Relaxed structures: CaCH2O3Cl

In CaCH2O3Cl, one Ca atom in 4 was replaced by Mg, Sc or La. All runs used one cell of 32 atoms, in which the atoms and the lattice relaxed.

CaCH2O3Cl (C2/m), relaxed in r2SCAN (VASP):
{"group": "C2/m", "cell": {"a": 9.808, "b": 7.329, "c": 6.933, "beta": 131.02}, "sites": [["C", "4h", 0, 0.3942, 0.5], ["Ca", "4i", 0.1358, 0, 0.3857], ["Cl", "4i", 0.2374, 0, 0.8808], ["H", "8j", 0.0909, 0.274, 0.029], ["O", "4g", 0, 0.1912, 0], ["O", "8j", 0.111, 0.3171, 0.4917]]}

Mg substituting for Ca in CaCH2O3Cl (C2/m), 1 in 4, relaxed in r2SCAN (VASP):
32
Lattice="4.5066 0 -5.1073 0 -7.3365 0 -5.1279 0 -5.1842" pbc="T T T"
O -0.614 -6.008 -10.178
O -0.614 -1.329 -10.178
Mg -0.947 0 -8.41
O 0.714 -6.033 -7.756
O -1.773 -5.009 -7.818
O -1.773 -2.327 -7.818
O 0.714 -1.304 -7.756
C 1.859 -6.569 -7.744
C 1.859 -0.768 -7.744
Ca 0.096 -3.668 -7.148
Cl -2.159 0 -5.958
Cl 2.536 -3.668 -5.714
H -0.987 -5.723 -5.351
H -0.987 -1.614 -5.351
H 3.737 -5.424 -5.142
O -0.271 -5.078 -5.145
O -0.271 -2.259 -5.145
H 3.737 -1.912 -5.142
H 0.514 -5.64 -4.975
H 0.514 -1.696 -4.975
H -4.383 -5.37 -4.932
H -4.383 -1.966 -4.932
Cl -3.15 -3.668 -4.597
Cl 1.82 0 -4.464
Ca -0.765 -3.668 -3.161
O -1.532 -5.989 -2.626
C 2.234 -4.446 -2.562
C 2.234 -2.89 -2.562
O -1.532 -1.348 -2.626
O 1.106 -5.013 -2.495
O 1.106 -2.324 -2.495
Ca 0.433 0 -1.983

Mg substituting for Ca in CaCH2O3Cl (C2/m), 1 in 4, relaxed in PBEsol (VASP):
32
Lattice="4.508 0 -5.1053 0 -7.2466 0 -5.1083 0 -5.1634" pbc="T T T"
O -0.6 -5.918 -10.164
O -0.6 -1.329 -10.164
Mg -0.946 0 -8.404
O -1.743 -4.967 -7.793
O -1.743 -2.28 -7.793
C 1.875 -6.481 -7.728
O 0.729 -5.941 -7.742
O 0.729 -1.305 -7.742
C 1.875 -0.766 -7.728
Ca 0.112 -3.623 -7.116
Cl -2.151 0 -5.92
Cl 2.558 -3.623 -5.704
H -0.987 -5.683 -5.351
H -0.987 -1.564 -5.351
H 3.729 -5.312 -5.164
H 3.729 -1.934 -5.164
O -0.259 -5.028 -5.134
O -0.259 -2.219 -5.134
H 0.529 -5.611 -4.947
H -4.358 -5.272 -4.901
H -4.358 -1.975 -4.901
H 0.529 -1.636 -4.947
Cl -3.145 -3.623 -4.578
Cl 1.801 0 -4.462
Ca -0.752 -3.623 -3.169
O -1.512 -5.901 -2.609
C 2.241 -4.399 -2.563
C 2.241 -2.848 -2.563
O -1.512 -1.345 -2.609
O 1.108 -4.964 -2.5
O 1.108 -2.283 -2.5
Ca 0.43 0 -1.962

Sc substituting for Ca in CaCH2O3Cl (C2/m), 1 in 4, spin-polarized, relaxed in r2SCAN (VASP):
32
Lattice="4.5042 0 -5.1919 0 -7.2072 0 -5.1234 0 -5.2684" pbc="T T T"
O -0.621 -5.886 -10.348
O -0.621 -1.321 -10.348
Sc -0.958 0 -8.446
O -1.746 -4.952 -7.974
O -1.746 -2.256 -7.974
C 1.859 -6.496 -7.888
O 0.659 -5.931 -7.908
O 0.659 -1.276 -7.908
C 1.859 -0.711 -7.888
Ca 0.148 -3.604 -7.265
Cl -2.185 0 -6.106
Cl 2.545 -3.604 -5.754
H -0.978 -5.621 -5.386
H -0.978 -1.586 -5.386
H 3.736 -5.287 -5.254
H 3.736 -1.92 -5.254
O -0.251 -4.981 -5.229
O -0.251 -2.226 -5.229
H 0.537 -5.541 -5.071
H 0.537 -1.667 -5.071
H -4.376 -5.26 -5.001
H -4.376 -1.947 -5.001
Cl -3.142 -3.604 -4.709
Cl 1.846 0 -4.473
Ca -0.786 -3.604 -3.21
O -1.54 -5.827 -2.678
O -1.54 -1.38 -2.678
C 2.252 -4.381 -2.615
C 2.252 -2.826 -2.615
O 1.128 -4.936 -2.531
O 1.128 -2.271 -2.531
Ca 0.317 0 -2.02

Sc substituting for Ca in CaCH2O3Cl (C2/m), 1 in 4, spin-polarized, relaxed in PBEsol (VASP):
32
Lattice="4.4991 0 -5.1834 0 -7.127 0 -5.098 0 -5.2428" pbc="T T T"
O -0.61 -5.811 -10.312
O -0.61 -1.316 -10.312
Sc -0.95 0 -8.439
C 1.869 -6.413 -7.863
O 0.67 -5.855 -7.897
O -1.716 -4.911 -7.942
O -1.716 -2.216 -7.942
O 0.67 -1.272 -7.897
C 1.869 -0.714 -7.863
Ca 0.157 -3.563 -7.226
Cl -2.156 0 -6.086
Cl 2.556 -3.563 -5.732
H -0.97 -5.591 -5.402
H -0.97 -1.536 -5.402
H 3.715 -5.195 -5.255
H 3.715 -1.932 -5.255
O -0.238 -4.939 -5.214
O -0.238 -2.188 -5.214
H 0.555 -5.513 -5.033
H -4.351 -5.171 -4.958
H -4.351 -1.956 -4.958
H 0.555 -1.614 -5.033
Cl -3.135 -3.563 -4.685
Cl 1.835 0 -4.467
Ca -0.769 -3.563 -3.217
O -1.522 -5.749 -2.652
O -1.522 -1.378 -2.652
C 2.252 -4.337 -2.613
C 2.252 -2.79 -2.613
O 1.124 -4.894 -2.53
O 1.124 -2.233 -2.53
Ca 0.32 0 -1.993

La substituting for Ca in CaCH2O3Cl (C2/m), 1 in 4, spin-polarized, relaxed in r2SCAN (VASP):
32
Lattice="4.6254 0 -5.3253 0 -7.3145 0 -5.2252 0 -5.3731" pbc="T T T"
La -0.964 0 -8.599
O -1.77 -4.977 -8.043
C -2.913 -4.426 -8.018
C -2.913 -2.888 -8.018
O -1.77 -2.338 -8.043
O 0.89 -5.965 -7.92
O 0.89 -1.349 -7.92
Ca 0.209 -3.657 -7.371
Cl -2.392 0 -6.039
Cl 2.604 -3.657 -5.929
H 3.861 -5.283 -5.571
H 3.861 -2.032 -5.571
H -1.087 -5.624 -5.438
H -1.087 -1.69 -5.438
H -4.472 -5.266 -5.277
O -0.311 -5.034 -5.337
O -0.311 -2.28 -5.337
H -4.472 -2.048 -5.277
H 0.438 -5.651 -5.191
H 0.438 -1.664 -5.191
Cl -3.223 -3.657 -4.737
Cl 1.72 0 -4.666
Ca -0.783 -3.657 -3.28
O -1.448 -5.944 -2.754
O -1.448 -1.371 -2.754
C -2.571 -6.593 -2.674
C -2.571 -0.721 -2.674
O 1.197 -4.999 -2.623
O 1.197 -2.315 -2.623
Ca 0.36 0 -2.11
O -0.004 -5.883 -0.052
O -0.004 -1.431 -0.052

La substituting for Ca in CaCH2O3Cl (C2/m), 1 in 4, spin-polarized, relaxed in PBEsol (VASP):
32
Lattice="4.6148 0 -5.3138 0 -7.2337 0 -5.1968 0 -5.3471" pbc="T T T"
La -0.98 0 -8.586
O -1.744 -4.938 -8.001
C -2.893 -4.374 -7.984
C -2.893 -2.86 -7.984
O -1.744 -2.296 -8.001
O 0.895 -5.892 -7.917
O 0.895 -1.342 -7.917
Ca 0.197 -3.617 -7.334
Cl -2.349 0 -5.999
Cl 2.612 -3.617 -5.928
H 3.844 -5.188 -5.56
H 3.844 -2.046 -5.56
H -1.081 -5.597 -5.459
H -1.081 -1.637 -5.459
O -0.301 -4.992 -5.322
O -0.301 -2.242 -5.322
H 0.455 -5.62 -5.151
H -4.434 -5.177 -5.221
H -4.434 -2.057 -5.221
H 0.455 -1.614 -5.151
Cl -3.214 -3.617 -4.713
Cl 1.707 0 -4.673
Ca -0.752 -3.617 -3.288
C -2.558 -6.505 -2.666
O -1.433 -5.872 -2.729
O -1.433 -1.362 -2.729
C -2.558 -0.729 -2.666
O 1.183 -4.962 -2.623
O 1.183 -2.272 -2.623
Ca 0.378 0 -2.075
O -0.004 -5.808 -0.04
O -0.004 -1.426 -0.04
